Computed properties of Al6PAs5 (R3)

This crystal was derived from Ga6PAs5 (R3; itself made from GaAs by substitution) by replacing Ga by Al.

We optimised the atoms and lattice with plane-wave HSE06 in VASP, keeping the symmetry. For comparison we relaxed it with r2SCAN (VASP) and the machine-learned potential PET-MAD-S 1.6.

Computing times, on virtual CPUs of a shared Intel Xeon server
Method | k-points | One run
HSE06 (VASP) | 2×2×2 | not given
r2SCAN (VASP) | 5×5×5 | not given
SCAN (GPAW) | 5×5×5 | 3.3 min on 4 CPUs
PBE0 (VASP) | 3×3×3 | not given
HSE06+BSE (VASP) | 5×5×5 | not given
PET-MAD-S 1.6 | n/a | under 1 s on 1 CPU
One run is the wall time to compute the 12-atom cell from scratch, at fixed geometry with those k-points, plus any analysis of its bands, orbitals and charges, which differs between methods. Semilocal runs correct the energies, forces and stresses of HSE06 (VASP) for a coarse k-mesh, and a single run's time leaves them out. The time of a method with +BSE in its name includes its semilocal bands and screening, but not the run whose gap it borrows.

The formation energy's elemental references include orthorhombic P. Optical values are for the mean permittivity over polarisations, from direct transitions, broadened by 0.1 eV or more, and lack excitons, local fields and phonons. They have a k-mesh of their own (8×8×8), which can leave them a few per cent off. For HSE06 they come from its own bands, often on a coarser mesh. The onset of absorption is not the band gap. In tests on known crystals, it was typically 23% too low in PBEsol and 8% too low in r2SCAN, but 9% too high with the hybrid HSE06. In tests on transparent crystals, the index at 589 nm was typically 11% too high in PBEsol and 6% too high in r2SCAN, and 3 or 4% off with the hybrid HSE06. The HSE06 k-mesh is coarse, which can put its gap about 0.1 eV off.

Property | HSE06 | r2SCAN | PET-MAD-S 1.6
Band gap (eV) | 2.45 | 2.13 | n/a
Formation energy (eV/atom) | −0.648 | −0.643 | −0.624
Volume per atom (Å³) | 22.44 | 22.45 | 22.54
Onset of strong absorption (10 per μm), in eV | 3.66 | 3.34 | n/a
Reflectance at 589 nm (%) | 24.7 | 27.1 | n/a
Refractive index at 589 nm | 2.98 | 3.17 | n/a

In HSE06 the gap is indirect; the valence edge is mainly As p. PBE0 typically makes a semiconductor's gap 0.5 eV too wide. The hybrid PBE0 in the program VASP disagrees on the band gap, giving 3.13 eV. PBEsol in the program VASP disagrees on the formation energy, giving −0.452 eV/atom.

At 0 K, PET-MAD-S 1.6 finds no imaginary vibration at the zone centre.

The crystal is trigonal, R3 (No. 146, hexagonal axes), with a = 6.893 Å, c = 19.626 Å. Its sites are P 3a (0, 0, 0.2087); Al 3a (0, 0, 0.6679), 9b (0.3246, 0.3262, 0.1676), 3a (0, 0, 0.3309), 3a (0, 0, 0.9990); As 3a (0, 0, 0.8740), 9b (0.3313, 0.3334, 0.0420), 3a (0, 0, 0.5427).